Relaxed structures from a DFT study of interstitial Ru in ZrO2 (P21/c)

They can include metastable forms and reference structures, such as a clean host or a free molecule. Learned potentials proposed many of the starting structures, and made any amorphous part.

A periodic cell (O48RuZr24, charge +2), relaxed in r2SCAN:
73
Lattice="6.0144 -5.2253 -5.2696 6.0144 5.2253 -5.2696 3.4302 0 10.5104" pbc="T T T"
O 8.601 1.02 -7.129
Zr 10.242 -0.189 -6.786
Zr 7.364 -2.824 -6.409
Zr 7.358 2.442 -6.354
O 9.018 -1.636 -6.003
O 10.95 1.319 -5.387
O 11.418 -1.218 -5.156
O 6.285 -1.269 -5.145
O 6.227 3.961 -5.121
O 8.205 -3.644 -4.474
O 8.186 1.666 -4.532
Zr 9.876 -2.27 -4.175
Zr 9.885 2.695 -4.104
Zr 6.963 0.225 -3.771
Zr 12.146 0.219 -3.739
O 8.632 -0.917 -3.389
O 5.415 1.353 -2.826
O 5.341 -3.887 -2.744
O 10.546 1.274 -2.727
O 5.851 -1.361 -2.538
O 10.987 -1.385 -2.523
O 5.794 3.894 -2.491
O 2.591 1.021 -1.955
O 7.729 0.935 -1.862
O 12.882 0.903 -1.853
O 7.702 -4.322 -1.847
Zr 4.299 -0.15 -1.737
Zr 9.419 -0.216 -1.504
Zr 14.58 -0.202 -1.534
Zr 6.537 -2.848 -1.125
Zr 6.534 2.412 -1.13
O 8.181 -1.673 -0.768
O 8.195 3.534 -0.751
O 2.96 -1.415 -0.639
O 4.886 1.36 -0.252
O 10.077 1.278 -0.108
O 10.562 -1.268 0.107
O 5.277 -1.169 0.184
Ru 3.621 0.08 0.715
O 7.268 -3.487 0.786
O 7.252 1.733 0.784
O 12.45 1.689 0.763
Zr 9.005 -2.391 1.093
Zr 8.997 2.824 1.125
Zr 11.221 0.242 1.519
Zr 0.809 0.186 1.578
Zr 6.2 0.209 1.572
O 7.799 4.321 1.848
O 7.83 -0.914 1.866
O 12.912 -0.901 1.852
O 2.486 -1.077 1.96
O 4.395 1.241 2.319
O 9.636 -3.88 2.487
O 9.648 1.348 2.518
O 10.148 -1.332 2.744
O 4.953 -1.391 2.809
O 10.136 3.909 2.752
O 6.814 0.891 3.441
Zr 3.404 -0.266 3.797
Zr 8.59 -0.216 3.76
Zr 5.663 -2.848 4.173
Zr 5.679 2.426 4.174
O 7.374 -1.714 4.455
O 7.346 3.531 4.468
O 9.258 -3.937 5.137
O 4.074 1.283 5.096
O 9.249 1.297 5.11
O 4.526 -1.275 5.401
O 6.414 1.713 6.022
Zr 8.13 -2.406 6.331
Zr 8.096 2.846 6.36
Zr 5.182 0.238 6.757
O 6.878 -0.941 7.052

A periodic cell (O48RuZr24, charge +4, atomic moments summing to 1.9 μB), relaxed in r2SCAN:
73
Lattice="6.0144 -5.2253 -5.2696 6.0144 5.2253 -5.2696 3.4302 0 10.5104" pbc="T T T"
O 8.472 0.848 -7.05
Zr 10.164 -0.254 -6.759
O 9.029 -1.816 -6.097
O 10.93 1.208 -5.35
O 6.698 4.222 -5.281
O 11.375 -1.359 -5.196
O 6.244 -1.215 -5.213
O 8.146 1.808 -4.468
O 8.026 -3.516 -4.41
Zr 9.951 2.688 -4.165
Zr 9.859 -2.386 -4.135
Zr 7.011 0.247 -3.804
Zr 12.096 0.163 -3.751
Zr 6.615 -4.943 -3.545
O 8.701 -0.856 -3.512
O 5.195 -3.821 -2.657
O 5.382 1.338 -2.734
O 10.519 1.307 -2.743
O 5.965 -1.411 -2.636
O 5.778 3.881 -2.558
O 11.013 -1.355 -2.534
O 7.634 -4.417 -1.822
O 7.655 0.823 -1.838
O 12.826 0.844 -1.835
Zr 4.545 -0.29 -1.748
O 2.455 0.809 -1.735
Zr 14.569 -0.171 -1.6
Zr 9.409 -0.231 -1.535
Zr 6.583 2.446 -1.156
Zr 6.526 -2.849 -1.067
O 8.266 -1.793 -0.855
O 3.133 -1.716 -0.884
O 8.253 3.453 -0.937
O 10.027 1.26 -0.137
O 5.471 -1.33 0.047
Ru 2.572 -0.004 -0.011
O 4.459 0.995 -0.012
O 10.577 -1.267 0.085
O 7.072 1.753 0.738
O 7.255 -3.507 0.818
O 12.337 1.787 0.803
Zr 8.968 -2.386 1.076
Zr 8.949 2.789 1.062
Zr 6.035 0.164 1.548
Zr 11.195 0.224 1.483
O 2.689 -0.817 1.712
O 7.777 -0.852 1.784
O 12.951 -0.828 1.784
O 7.805 4.33 1.773
O 9.659 -3.875 2.509
O 9.591 1.348 2.482
O 4.464 1.359 2.557
O 4.93 -1.358 2.709
O 10.086 -1.314 2.69
O 10.126 3.86 2.66
O 6.784 0.886 3.445
Zr 3.437 -0.164 3.744
Zr 8.508 -0.171 3.698
Zr 5.621 -2.846 4.141
Zr 10.653 -2.695 4.112
Zr 10.745 2.378 4.083
Zr 5.641 2.429 4.155
O 7.336 -1.727 4.398
O 7.517 3.464 4.479
O 4.08 1.265 5.148
O 9.228 1.351 5.144
O 9.119 -3.903 5.171
O 4.496 -1.272 5.339
O 6.337 1.768 6.156
Zr 8.064 -2.383 6.284
Zr 8.007 2.773 6.374
Zr 5.139 0.157 6.743
O 6.957 -0.813 7.038

A periodic cell (O48RuZr24), relaxed in r2SCAN:
73
Lattice="6.0144 -5.2253 -5.2696 6.0144 5.2253 -5.2696 3.4302 0 10.5104" pbc="T T T"
O 8.51 0.875 -7.052
Zr 10.227 -0.225 -6.755
Zr 7.333 2.405 -6.364
Zr 7.322 -2.844 -6.319
O 9.066 -1.766 -6.072
O 10.92 1.273 -5.365
O 6.253 -1.258 -5.199
O 11.424 -1.258 -5.166
O 6.12 3.881 -5.131
O 8.134 1.791 -4.467
O 7.943 -3.299 -4.279
Zr 9.847 -2.429 -4.188
Zr 7.004 0.215 -3.81
Zr 6.729 -5.079 -3.671
Zr 12.079 0.207 -3.75
O 8.739 -0.808 -3.507
O 5.424 1.33 -2.819
O 10.512 1.358 -2.758
O 5.249 -3.862 -2.695
O 5.942 -1.39 -2.603
O 10.997 -1.362 -2.542
O 5.767 3.855 -2.49
O 2.665 0.967 -1.882
O 7.619 -4.432 -1.78
O 7.685 0.839 -1.834
O 12.813 0.852 -1.822
Zr 4.464 -0.201 -1.685
Zr 9.424 -0.232 -1.551
Zr 14.54 -0.231 -1.536
Zr 6.519 -2.855 -1.115
Zr 6.558 2.405 -1.124
O 8.272 -1.791 -0.866
O 3.08 -1.657 -0.823
O 8.283 3.462 -0.842
O 5.066 1.283 -0.174
O 10.068 1.257 -0.137
O 5.484 -1.292 0.051
O 10.565 -1.277 0.097
Ru 2.657 0.215 0.072
O 7.248 -3.484 0.823
O 7.287 1.761 0.819
O 12.367 1.757 0.804
Zr 3.886 -2.387 1.076
Zr 8.994 -2.411 1.092
Zr 8.999 2.83 1.095
Zr 6.089 0.219 1.488
Zr 11.208 0.214 1.506
O 7.812 -0.867 1.761
O 12.936 -0.87 1.802
O 7.818 4.361 1.792
O 2.573 -0.895 1.85
O 9.661 -3.911 2.535
O 4.481 1.329 2.508
O 9.643 1.35 2.495
O 10.12 -1.363 2.715
O 4.96 -1.332 2.698
O 10.146 3.886 2.744
O 6.811 0.861 3.412
Zr 3.397 -0.205 3.737
Zr 8.547 -0.225 3.696
Zr 5.628 -2.836 4.141
Zr 5.615 2.379 4.125
O 7.358 -1.75 4.399
O 7.316 3.464 4.408
O 4.032 1.257 5.149
O 9.224 1.251 5.1
O 9.085 -3.961 5.16
O 4.567 -1.262 5.362
O 6.363 1.698 6.032
Zr 8.119 -2.413 6.32
Zr 8.052 2.796 6.343
Zr 5.198 0.197 6.78
O 6.964 -0.874 7.038

A periodic cell (O48RuZr24, charge -2), relaxed in r2SCAN:
73
Lattice="6.0144 -5.2253 -5.2696 6.0144 5.2253 -5.2696 3.4302 0 10.5104" pbc="T T T"
O 8.545 0.898 -7.161
Zr 10.244 -0.284 -6.817
Zr 7.365 -2.877 -6.397
Zr 7.351 2.388 -6.372
O 9.211 -2.013 -6.327
O 10.887 1.29 -5.393
O 11.653 -1.365 -5.265
O 6.234 -1.331 -5.183
O 6.249 3.976 -5.2
O 8.108 -3.503 -4.519
Ru 9.282 0.312 -4.419
Zr 9.898 -2.349 -4.293
O 7.902 1.995 -4.34
Zr 12.012 0.159 -3.752
Zr 6.849 0.155 -3.74
O 8.442 -1.172 -3.318
O 5.356 -3.899 -2.755
O 5.283 1.337 -2.741
O 10.612 1.469 -2.647
O 5.869 3.856 -2.599
O 5.778 -1.376 -2.504
O 11.041 -1.368 -2.504
O 7.677 -4.345 -1.835
O 2.456 0.735 -1.805
O 7.672 0.806 -1.834
O 12.857 0.846 -1.824
Zr 9.419 -0.245 -1.601
Zr 14.55 -0.244 -1.582
Zr 4.247 -0.233 -1.525
Zr 6.514 2.372 -1.173
Zr 6.495 -2.845 -1.092
O 8.305 3.423 -0.908
O 3.097 -1.786 -0.827
O 8.207 -1.747 -0.783
O 4.949 1.226 -0.133
O 10.073 1.23 -0.11
O 5.421 -1.268 0.116
O 10.555 -1.307 0.088
O 7.236 -3.519 0.793
O 7.281 1.699 0.773
O 12.404 1.725 0.786
Zr 8.957 -2.408 1.079
Zr 3.824 -2.323 1.15
Zr 8.979 2.801 1.065
Zr 0.905 0.234 1.5
Zr 6.065 0.231 1.514
Zr 11.201 0.2 1.485
O 12.948 -0.876 1.728
O 7.789 -0.899 1.81
O 2.678 -0.765 1.785
O 7.803 4.308 1.779
O 9.637 -3.901 2.485
O 9.623 1.318 2.491
O 4.518 1.372 2.503
O 10.138 -1.36 2.714
O 10.135 3.837 2.707
O 4.984 -1.279 2.754
O 6.831 0.86 3.436
Zr 3.396 -0.196 3.717
Zr 8.559 -0.24 3.708
Zr 5.629 2.375 4.144
Zr 5.648 -2.823 4.169
O 7.373 -1.754 4.413
O 7.376 3.443 4.41
O 9.184 -3.979 5.117
O 9.175 1.239 5.102
O 4.049 1.251 5.136
O 4.554 -1.28 5.368
O 6.376 1.727 6.084
Zr 8.118 -2.429 6.347
Zr 8.132 2.823 6.334
Zr 5.205 0.192 6.77
O 6.943 -0.885 7.028

A periodic cell (O48RuZr24, charge -1, atomic moments summing to 0.9 μB), relaxed in r2SCAN:
73
Lattice="6.0144 -5.2253 -5.2696 6.0144 5.2253 -5.2696 3.4302 0 10.5104" pbc="T T T"
O 8.539 0.846 -7.081
Zr 10.311 -0.279 -6.842
Zr 7.361 -2.866 -6.387
Zr 7.344 2.39 -6.378
O 9.161 -1.902 -6.239
O 10.909 1.291 -5.424
O 11.65 -1.368 -5.276
O 6.238 -1.304 -5.17
O 6.251 3.983 -5.211
O 8.116 -3.508 -4.514
Ru 9.339 0.323 -4.399
Zr 9.907 -2.365 -4.269
O 7.893 1.992 -4.333
Zr 12.044 0.143 -3.773
Zr 6.83 0.172 -3.709
O 8.44 -1.166 -3.324
O 5.356 -3.897 -2.769
O 10.5 1.389 -2.758
O 5.292 1.338 -2.741
O 5.881 3.85 -2.607
O 5.778 -1.37 -2.506
O 11.02 -1.374 -2.501
O 7.673 -4.353 -1.832
O 2.48 0.787 -1.817
O 7.668 0.784 -1.822
O 12.819 0.844 -1.844
Zr 9.406 -0.283 -1.556
Zr 14.555 -0.238 -1.583
Zr 4.245 -0.22 -1.53
Zr 6.531 2.369 -1.17
Zr 6.497 -2.845 -1.102
O 8.311 3.419 -0.91
O 3.086 -1.772 -0.831
O 8.209 -1.759 -0.775
O 4.947 1.242 -0.134
O 10.081 1.223 -0.136
O 5.414 -1.255 0.108
O 10.549 -1.307 0.103
O 7.231 -3.518 0.797
O 7.29 1.698 0.772
O 12.383 1.732 0.797
Zr 8.958 -2.42 1.097
Zr 3.815 -2.281 1.12
Zr 8.996 2.8 1.06
Zr 0.909 0.24 1.489
Zr 6.079 0.232 1.512
Zr 11.211 0.188 1.503
O 12.961 -0.877 1.744
O 7.79 -0.901 1.812
O 2.685 -0.754 1.781
O 7.81 4.301 1.779
O 9.632 -3.908 2.49
O 9.64 1.318 2.488
O 4.522 1.355 2.506
O 10.131 -1.365 2.722
O 4.982 -1.322 2.743
O 10.136 3.847 2.707
O 6.834 0.859 3.434
Zr 3.402 -0.199 3.721
Zr 8.551 -0.246 3.713
Zr 5.633 -2.849 4.141
Zr 5.636 2.369 4.148
O 7.355 -1.766 4.416
O 7.37 3.457 4.41
O 9.181 -3.966 5.112
O 4.051 1.25 5.14
O 9.179 1.242 5.104
O 4.56 -1.284 5.36
O 6.384 1.73 6.076
Zr 8.103 -2.421 6.34
Zr 8.137 2.824 6.319
Zr 5.207 0.196 6.765
O 6.941 -0.877 7.032

A periodic cell (O48RuZr24, charge +1, atomic moments summing to 1 μB), relaxed in r2SCAN:
73
Lattice="6.0144 -5.2253 -5.2696 6.0144 5.2253 -5.2696 3.4302 0 10.5104" pbc="T T T"
O 8.495 0.848 -7.063
Zr 10.21 -0.223 -6.748
Zr 7.321 -2.809 -6.354
Zr 7.321 2.375 -6.395
O 9.068 -1.764 -6.061
O 10.93 1.26 -5.355
O 6.269 -1.259 -5.199
O 11.423 -1.264 -5.15
O 6.23 3.942 -5.135
O 8.133 1.767 -4.485
O 8.047 -3.434 -4.364
Zr 9.88 -2.373 -4.152
Zr 9.886 2.808 -4.196
Zr 6.993 0.221 -3.805
Zr 12.094 0.217 -3.739
Zr 6.719 -5.033 -3.586
O 8.713 -0.838 -3.489
O 5.419 1.347 -2.806
O 10.51 1.352 -2.754
O 5.25 -3.846 -2.681
O 5.94 -1.388 -2.607
O 11.001 -1.351 -2.531
O 5.769 3.874 -2.479
O 2.638 0.937 -1.874
O 7.63 -4.399 -1.776
O 7.67 0.844 -1.827
O 12.824 0.857 -1.814
Zr 4.473 -0.201 -1.706
Zr 9.416 -0.218 -1.534
Zr 14.557 -0.216 -1.541
Zr 6.509 -2.829 -1.085
Zr 6.534 2.401 -1.104
O 3.129 -1.769 -0.901
O 8.265 -1.776 -0.851
O 8.248 3.474 -0.837
O 4.945 1.277 -0.144
O 10.062 1.268 -0.134
Ru 2.597 0.015 -0.001
O 5.47 -1.281 0.053
O 10.568 -1.269 0.095
O 7.251 -3.473 0.832
O 7.246 1.761 0.811
O 12.372 1.763 0.802
Zr 8.993 -2.397 1.091
Zr 8.986 2.832 1.09
Zr 6.072 0.212 1.499
Zr 11.214 0.216 1.495
O 7.809 -0.857 1.769
O 12.955 -0.854 1.793
O 7.821 4.363 1.8
O 2.543 -0.93 1.858
O 9.667 -3.897 2.53
O 4.46 1.334 2.498
O 9.631 1.349 2.49
O 10.121 -1.354 2.714
O 4.951 -1.331 2.697
O 10.154 3.89 2.734
O 6.796 0.862 3.423
Zr 3.4 -0.209 3.738
Zr 8.537 -0.218 3.696
Zr 5.624 -2.831 4.138
Zr 5.628 2.389 4.138
O 7.364 -1.752 4.395
O 7.363 3.467 4.419
O 4.05 1.26 5.145
O 9.212 1.263 5.106
O 9.149 -3.948 5.171
O 4.55 -1.263 5.355
O 6.372 1.737 6.057
Zr 8.111 -2.401 6.31
Zr 8.08 2.82 6.333
Zr 5.201 0.206 6.763
O 6.981 -0.842 7.009

A periodic cell (O48RuZr24, charge +3, atomic moments summing to 1 μB), relaxed in r2SCAN:
73
Lattice="6.0144 -5.2253 -5.2696 6.0144 5.2253 -5.2696 3.4302 0 10.5104" pbc="T T T"
O 8.473 0.844 -7.06
Zr 10.176 -0.242 -6.76
O 9.037 -1.795 -6.087
O 10.922 1.222 -5.348
O 6.656 4.182 -5.27
O 11.384 -1.341 -5.187
O 6.251 -1.229 -5.215
O 8.137 1.788 -4.476
O 8.032 -3.488 -4.396
Zr 9.912 2.74 -4.173
Zr 9.858 -2.384 -4.137
Zr 6.998 0.234 -3.803
Zr 12.086 0.184 -3.749
Zr 6.673 -4.972 -3.544
O 8.7 -0.851 -3.502
O 5.393 1.342 -2.752
O 5.217 -3.831 -2.662
O 10.508 1.329 -2.748
O 5.942 -1.401 -2.631
O 11.011 -1.351 -2.533
O 5.767 3.876 -2.542
O 7.631 -4.404 -1.781
O 7.653 0.827 -1.83
O 12.819 0.838 -1.827
O 2.55 0.851 -1.807
Zr 4.487 -0.26 -1.749
Zr 14.575 -0.177 -1.593
Zr 9.406 -0.227 -1.535
Zr 6.505 -2.834 -1.07
Zr 6.563 2.433 -1.146
O 8.261 -1.785 -0.851
O 3.127 -1.745 -0.897
O 8.239 3.447 -0.915
O 10.027 1.261 -0.136
O 5.462 -1.315 0.049
Ru 2.573 -0.004 -0.011
O 4.503 1.036 -0.023
O 10.576 -1.268 0.084
O 7.245 -3.488 0.832
O 7.083 1.759 0.753
O 12.343 1.778 0.8
Zr 8.969 -2.388 1.078
Zr 8.947 2.798 1.067
Zr 6.029 0.17 1.541
Zr 11.198 0.219 1.483
O 2.595 -0.859 1.783
O 7.785 -0.845 1.775
O 12.952 -0.833 1.778
O 7.802 4.339 1.772
O 9.656 -3.888 2.514
O 9.593 1.344 2.481
O 4.459 1.355 2.557
O 4.933 -1.344 2.704
O 10.096 -1.337 2.695
O 10.131 3.863 2.66
O 6.787 0.878 3.446
Zr 3.419 -0.176 3.742
Zr 8.518 -0.192 3.697
Zr 5.62 -2.845 4.139
Zr 10.692 -2.748 4.121
Zr 10.746 2.377 4.085
Zr 5.642 2.42 4.15
O 7.345 -1.745 4.385
O 7.506 3.459 4.464
O 9.22 1.333 5.134
O 9.129 -3.918 5.168
O 4.079 1.265 5.151
O 4.496 -1.272 5.336
O 6.35 1.772 6.133
Zr 8.085 -2.398 6.287
Zr 8.027 2.785 6.362
Zr 5.156 0.169 6.745
O 6.959 -0.828 6.998

A periodic cell (O48RuZr24, charge +6), relaxed in r2SCAN:
73
Lattice="6.0144 -5.2253 -5.2696 6.0144 5.2253 -5.2696 3.4302 0 10.5104" pbc="T T T"
O 8.465 0.831 -7.007
Zr 10.152 -0.273 -6.744
O 9.041 -1.891 -6.113
O 10.963 1.193 -5.347
O 6.76 4.268 -5.286
O 11.378 -1.376 -5.202
O 6.24 -1.196 -5.206
O 8.036 -3.565 -4.401
O 8.164 1.884 -4.445
Zr 10.015 2.638 -4.173
Zr 9.885 -2.383 -4.119
Zr 12.122 0.144 -3.751
Zr 7.049 0.272 -3.807
Zr 6.505 -4.901 -3.565
O 8.733 -0.838 -3.545
O 6.034 -1.425 -2.651
O 5.387 1.334 -2.704
O 10.55 1.298 -2.743
O 5.154 -3.796 -2.631
O 5.8 3.89 -2.572
O 11.031 -1.355 -2.53
O 7.662 -4.426 -1.922
O 12.858 0.878 -1.853
O 7.673 0.824 -1.849
Zr 4.676 -0.327 -1.719
Zr 14.562 -0.167 -1.603
O 2.361 0.737 -1.627
Zr 9.428 -0.226 -1.531
Zr 6.624 2.47 -1.172
Zr 6.582 -2.874 -1.068
O 8.282 3.475 -0.954
O 8.296 -1.797 -0.855
O 3.15 -1.662 -0.88
O 10.04 1.265 -0.14
O 5.52 -1.352 0.043
Ru 2.585 -0.001 -0.002
O 4.41 0.948 0.009
O 10.593 -1.265 0.097
O 7.074 1.745 0.715
O 7.314 -3.561 0.776
O 12.333 1.8 0.815
Zr 8.99 -2.383 1.08
Zr 8.957 2.775 1.064
Zr 11.207 0.225 1.487
O 2.803 -0.746 1.618
Zr 6.071 0.163 1.565
O 7.773 -0.882 1.815
O 12.971 -0.813 1.799
O 7.816 4.307 1.793
O 9.702 -3.876 2.522
O 9.6 1.352 2.488
O 4.478 1.357 2.556
O 4.911 -1.352 2.707
O 10.085 -1.3 2.698
O 10.141 3.866 2.673
O 6.802 0.912 3.438
Zr 8.513 -0.147 3.71
Zr 3.466 -0.138 3.769
Zr 5.629 -2.843 4.147
Zr 10.615 -2.639 4.129
Zr 10.747 2.382 4.079
Zr 5.663 2.45 4.166
O 7.304 -1.667 4.45
O 7.538 3.473 4.51
O 9.096 -3.874 5.184
O 4.101 1.271 5.151
O 9.252 1.374 5.164
O 4.503 -1.271 5.347
O 6.335 1.754 6.191
Zr 8.035 -2.352 6.294
Zr 7.998 2.756 6.399
Zr 5.136 0.138 6.729
O 6.955 -0.799 7.146

A periodic cell (O48RuZr24, charge +5, atomic moments summing to 0.9 μB), relaxed in r2SCAN:
73
Lattice="6.0144 -5.2253 -5.2696 6.0144 5.2253 -5.2696 3.4302 0 10.5104" pbc="T T T"
O 8.463 0.845 -7.035
Zr 10.149 -0.263 -6.756
O 9.024 -1.852 -6.103
O 10.935 1.204 -5.351
O 6.71 4.24 -5.291
O 11.371 -1.363 -5.203
O 6.238 -1.211 -5.212
O 8.15 1.845 -4.46
O 8.042 -3.553 -4.414
Zr 9.98 2.664 -4.168
Zr 9.874 -2.384 -4.13
Zr 12.104 0.155 -3.753
Zr 7.025 0.255 -3.807
Zr 6.557 -4.937 -3.561
O 8.711 -0.853 -3.528
O 5.385 1.335 -2.729
O 10.528 1.303 -2.745
O 5.173 -3.816 -2.648
O 5.986 -1.417 -2.645
O 5.776 3.883 -2.564
O 11.018 -1.355 -2.535
O 7.651 -4.415 -1.884
O 7.657 0.821 -1.843
O 12.838 0.862 -1.846
Zr 4.603 -0.295 -1.733
O 2.444 0.782 -1.682
Zr 14.561 -0.172 -1.604
Zr 9.412 -0.231 -1.534
Zr 6.597 2.455 -1.165
Zr 6.545 -2.861 -1.076
O 8.272 -1.795 -0.859
O 3.117 -1.679 -0.88
O 8.26 3.464 -0.95
O 10.028 1.262 -0.141
O 5.481 -1.343 0.039
Ru 2.572 -0.004 -0.011
O 4.449 0.978 -0.002
O 10.576 -1.269 0.088
O 7.069 1.753 0.728
O 7.274 -3.533 0.79
O 12.332 1.788 0.807
Zr 8.969 -2.386 1.074
Zr 8.946 2.782 1.06
Zr 11.192 0.223 1.482
Zr 6.043 0.164 1.552
O 2.701 -0.789 1.659
O 7.766 -0.869 1.794
O 12.947 -0.828 1.791
O 7.807 4.322 1.778
O 9.676 -3.876 2.514
O 9.585 1.348 2.483
O 4.463 1.357 2.556
O 4.912 -1.357 2.704
O 10.076 -1.31 2.693
O 10.127 3.861 2.661
O 6.782 0.895 3.44
Zr 8.5 -0.163 3.701
Zr 3.448 -0.154 3.753
Zr 5.62 -2.847 4.143
Zr 10.624 -2.67 4.116
Zr 10.73 2.377 4.077
Zr 5.644 2.436 4.157
O 7.315 -1.7 4.426
O 7.52 3.465 4.49
O 4.082 1.264 5.147
O 9.108 -3.89 5.179
O 9.232 1.356 5.15
O 4.494 -1.271 5.341
O 6.33 1.755 6.168
Zr 8.044 -2.372 6.293
Zr 7.994 2.763 6.382
Zr 5.128 0.147 6.734
O 6.939 -0.817 7.101

A periodic cell (O48RuZr24, charge +5, atomic moments summing to 2.8 μB), relaxed in r2SCAN:
73
Lattice="6.0144 -5.2253 -5.2696 6.0144 5.2253 -5.2696 3.4302 0 10.5104" pbc="T T T"
O 8.463 0.859 -7.036
Zr 10.136 -0.262 -6.734
O 9.021 -1.845 -6.084
O 10.927 1.199 -5.337
O 6.754 4.306 -5.288
O 11.367 -1.381 -5.195
O 6.247 -1.206 -5.227
O 8.153 1.838 -4.479
O 8.006 -3.585 -4.445
Zr 9.869 -2.387 -4.128
Zr 9.97 2.683 -4.149
Zr 12.095 0.158 -3.75
Zr 7.037 0.255 -3.828
Zr 6.553 -4.946 -3.486
O 8.711 -0.866 -3.526
O 5.993 -1.423 -2.663
O 5.395 1.344 -2.745
O 10.517 1.305 -2.735
O 5.166 -3.81 -2.63
O 11.013 -1.358 -2.539
O 5.765 3.874 -2.548
O 7.658 0.817 -1.855
O 7.634 -4.407 -1.839
Zr 4.607 -0.286 -1.807
O 12.823 0.852 -1.842
O 2.461 0.793 -1.734
Zr 14.553 -0.158 -1.605
Zr 9.414 -0.233 -1.531
Zr 6.613 2.451 -1.163
Zr 6.531 -2.845 -1.048
O 8.272 -1.794 -0.855
O 8.262 3.462 -0.942
O 3.154 -1.647 -0.848
O 10.019 1.26 -0.134
O 5.487 -1.341 0.043
Ru 2.573 -0.004 -0.011
O 4.406 0.912 -0.005
O 10.585 -1.267 0.081
O 7.06 1.745 0.723
O 7.266 -3.521 0.812
O 12.332 1.786 0.803
Zr 8.974 -2.388 1.07
Zr 8.946 2.786 1.068
Zr 11.19 0.225 1.479
Zr 6.051 0.151 1.553
O 2.684 -0.801 1.711
O 7.781 -0.86 1.79
O 12.946 -0.824 1.803
O 7.802 4.323 1.779
O 9.666 -3.879 2.508
O 4.465 1.359 2.548
O 9.591 1.351 2.487
O 4.924 -1.353 2.71
O 10.087 -1.312 2.683
O 10.125 3.859 2.669
O 6.788 0.895 3.439
Zr 3.444 -0.154 3.747
Zr 8.508 -0.165 3.698
Zr 5.615 -2.845 4.148
Zr 10.633 -2.69 4.097
Zr 5.644 2.432 4.15
Zr 10.735 2.38 4.076
O 7.324 -1.712 4.404
O 7.53 3.473 4.495
O 4.085 1.268 5.143
O 9.236 1.373 5.142
O 9.103 -3.891 5.175
O 4.49 -1.275 5.344
O 6.328 1.756 6.159
Zr 8.059 -2.388 6.265
Zr 7.977 2.768 6.381
Zr 5.131 0.147 6.74
O 6.956 -0.825 7.056

A periodic cell (O48RuZr24, charge -1, atomic moments summing to 0.8 μB), relaxed in r2SCAN:
73
Lattice="6.0144 -5.2253 -5.2696 6.0144 5.2253 -5.2696 3.4302 0 10.5104" pbc="T T T"
O 8.498 0.854 -7.041
Zr 10.227 -0.229 -6.747
Zr 7.339 2.41 -6.357
Zr 7.32 -2.867 -6.305
O 9.063 -1.776 -6.077
O 10.919 1.271 -5.358
O 6.248 -1.254 -5.208
O 11.43 -1.255 -5.166
O 6.112 3.881 -5.128
O 8.122 1.805 -4.456
O 7.912 -3.302 -4.266
Zr 9.838 -2.458 -4.209
Zr 7.006 0.213 -3.815
Zr 6.71 -5.065 -3.665
Zr 12.072 0.208 -3.749
O 8.748 -0.808 -3.52
O 5.438 1.336 -2.827
O 10.514 1.366 -2.758
O 5.219 -3.857 -2.679
O 5.962 -1.393 -2.611
O 11.001 -1.365 -2.543
O 5.76 3.85 -2.488
O 2.677 0.959 -1.889
O 7.609 -4.437 -1.772
O 7.694 0.835 -1.839
O 12.813 0.851 -1.818
Zr 4.474 -0.194 -1.662
Zr 9.427 -0.237 -1.56
Zr 14.552 -0.229 -1.535
Zr 6.505 -2.85 -1.119
Zr 6.572 2.411 -1.137
O 8.284 -1.8 -0.873
O 3.074 -1.676 -0.837
O 8.294 3.462 -0.839
O 5.115 1.31 -0.188
O 10.068 1.255 -0.138
O 5.542 -1.303 0.044
O 10.569 -1.277 0.095
Ru 2.643 0.225 0.07
O 7.252 -3.491 0.825
O 7.299 1.758 0.821
O 12.357 1.765 0.815
Zr 3.885 -2.352 1.065
Zr 8.99 -2.408 1.089
Zr 9 2.828 1.098
Zr 6.065 0.218 1.479
Zr 11.21 0.212 1.508
O 7.807 -0.871 1.76
O 12.937 -0.871 1.802
O 7.819 4.36 1.794
O 2.56 -0.879 1.851
O 9.661 -3.916 2.531
O 4.472 1.33 2.523
O 9.645 1.348 2.493
O 10.116 -1.369 2.708
O 4.961 -1.328 2.71
O 10.153 3.886 2.738
O 6.809 0.862 3.407
Zr 3.392 -0.199 3.737
Zr 8.546 -0.228 3.688
Zr 5.626 -2.838 4.143
Zr 5.617 2.38 4.122
O 7.352 -1.745 4.401
O 7.318 3.464 4.406
O 9.216 1.248 5.096
O 9.038 -3.958 5.166
O 4.036 1.255 5.152
O 4.568 -1.26 5.366
O 6.365 1.701 6.029
Zr 8.128 -2.407 6.328
Zr 8.058 2.791 6.346
Zr 5.209 0.196 6.784
O 6.974 -0.866 7.039
